Computed properties of SrOsF6 (R-3m)

This crystal was derived from BaOsF6 (R-3m) by replacing Ba by Sr.

How was it computed?
PBEsol: plane-wave DFT (our DFT code), gave the structure
HSE06: hybrid DFT (our DFT code), relaxed for itself
SevenNet-0: machine-learned potential, relaxed for itself

Computing times, on virtual CPUs of a shared AMD EPYC server
Method | k-points | One run
PBEsol (our DFT code) | 8×8×8 | 49 s on 1 CPU
r2SCAN (our DFT code) | 8×8×8 | 39 s on 1 CPU
SCAN+rVV10 (VASP) | 8×8×8 | not given
r2SCANh (our DFT code) | 3×3×3 | 60 s on 1 CPU
HSE06 (our DFT code) | 8×8×8 | 45 s on 12 CPUs
SevenNet-0 | n/a | under 1 s on 1 CPU
One run is the wall time to compute the 8-atom cell from scratch, at fixed geometry with those k-points, plus any analysis of its bands, orbitals and charges, which differs between methods. Semilocal runs correct the energies, forces and stresses of r2SCANh (our DFT code) for a coarse k-mesh, and a single run's time leaves them out.

A machine-learned potential finds that this structure, once disturbed, distorts and gains at least 14 meV per atom. Spin-orbit coupling is left out of the properties listed below, though the crystal holds Os. Bulk SrOsF6 was computed with parallel spins. At its relaxed geometry under PBEsol, the lower of two antiparallel starts ends within 15 meV per magnetic atom, so the true order is left open.

Where are the atoms?
data_SrOsF6
_symmetry_space_group_name_H-M 'R-3m'
_symmetry_Int_Tables_number 166
_cell_length_a 7.231
_cell_length_b 7.231
_cell_length_c 7.068
_cell_angle_alpha 90
_cell_angle_beta 90
_cell_angle_gamma 120
loop_
_atom_site_label
_atom_site_fract_x
_atom_site_fract_y
_atom_site_fract_z
F1 0.4257 0.2128 0.0063
Sr1 0 0 0
Os1 0 0 0.5

What does the calculation predict?
Band gap (eV): PBEsol gives 0.00, HSE06 gives 2.16
Formation energy (eV/atom): PBEsol gives −2.475, HSE06 gives −2.662, SevenNet-0 gives −2.475
Spin moment per atom (μB): PBEsol gives 0.25, HSE06 gives 0.25
Volume per atom (Å³): PBEsol gives 13.33, HSE06 gives 13.74, SevenNet-0 gives 14.31

It has no band gap in PBEsol. Local-orbital PBEsol in the program CP2K has no result, as it didn't converge within the allowed steps.

What is known of its stability?
At 0 K, PBEsol finds it unstable against strain.